Relaxed structures: InS

In InS, one In atom in 16 was replaced by Si, Sn or Pb. All runs used one cell of 32 atoms, in which the atoms and the lattice relaxed.

InS (P63/mmc), relaxed in PBE+D3(BJ) (GPAW):
{"group": "P6_3/mmc", "cell": {"a": 3.868, "c": 16.198}, "sites": [["In", "4f", "1/3", "2/3", 0.6641], ["S", "4f", "1/3", "2/3", 0.0909]]}

Si substituting for In in InS (P63/mmc), 1 in 16, spin-polarized, relaxed in PBE+D3(BJ) (GPAW):
{"group": "P3m1", "cell": {"a": 7.717, "c": 16.028}, "sites": [["In", "1a", 0, 0, 0.1776], ["In", "1c", "2/3", "1/3", 0.6606], ["In", "1c", "2/3", "1/3", 0.8352], ["In", "3d", 0.1665, 0.333, 0.8369], ["In", "3d", 0.1671, 0.3342, 0.6634], ["In", "3d", 0.5029, 0.0058, 0.1625], ["In", "3d", 0.5064, 0.0127, 0.3353], ["S", "1a", 0, 0, 0.5898], ["S", "1a", 0, 0, 0.9112], ["S", "1c", "2/3", "1/3", 0.0847], ["S", "1c", "2/3", "1/3", 0.4179], ["S", "3d", 0.0026, 0.5013, 0.5872], ["S", "3d", 0.1492, 0.2985, 0.4014], ["S", "3d", 0.162, 0.3241, 0.0959], ["S", "3d", 0.5003, 0.0006, 0.9107], ["Si", "1a", 0, 0, 0.3428]]}

Sn substituting for In in InS (P63/mmc), 1 in 16, spin-polarized, relaxed in PBE+D3(BJ) (GPAW):
{"group": "P3m1", "cell": {"a": 7.772, "c": 16.177}, "sites": [["In", "1a", 0, 0, 0.1589], ["In", "1c", "2/3", "1/3", 0.6641], ["In", "1c", "2/3", "1/3", 0.8364], ["In", "3d", 0.0009, 0.5004, 0.1625], ["In", "3d", 0.1667, 0.3334, 0.8364], ["In", "3d", 0.1669, 0.3338, 0.6639], ["In", "3d", 0.5005, 0.001, 0.335], ["S", "1a", 0, 0, 0.5912], ["S", "1a", 0, 0, 0.9091], ["S", "1c", "2/3", "1/3", 0.0912], ["S", "1c", "2/3", "1/3", 0.4087], ["S", "3d", 0.0001, 0.5, 0.9091], ["S", "3d", 0.169, 0.338, 0.0888], ["S", "3d", 0.1719, 0.3438, 0.412], ["S", "3d", 0.5001, 0.0003, 0.5911], ["Sn", "1a", 0, 0, 0.3437]]}

Pb substituting for In in InS (P63/mmc), 1 in 16, spin-polarized, relaxed in PBE+D3(BJ) (GPAW):
{"group": "P3m1", "cell": {"a": 7.784, "c": 16.222}, "sites": [["In", "1a", 0, 0, 0.1486], ["In", "1c", "2/3", "1/3", 0.6648], ["In", "1c", "2/3", "1/3", 0.8364], ["In", "3d", 0.0015, 0.5008, 0.1643], ["In", "3d", 0.0033, 0.5017, 0.3366], ["In", "3d", 0.1667, 0.3335, 0.6643], ["In", "3d", 0.167, 0.3339, 0.8363], ["Pb", "1a", 0, 0, 0.3385], ["S", "1a", 0, 0, 0.592], ["S", "1a", 0, 0, 0.9084], ["S", "1c", "2/3", "1/3", 0.0933], ["S", "1c", "2/3", "1/3", 0.4066], ["S", "3d", 0.1729, 0.3458, 0.087], ["S", "3d", 0.1752, 0.3504, 0.4144], ["S", "3d", 0.5, 0.0001, 0.9086], ["S", "3d", 0.5002, 0.0004, 0.5923]]}
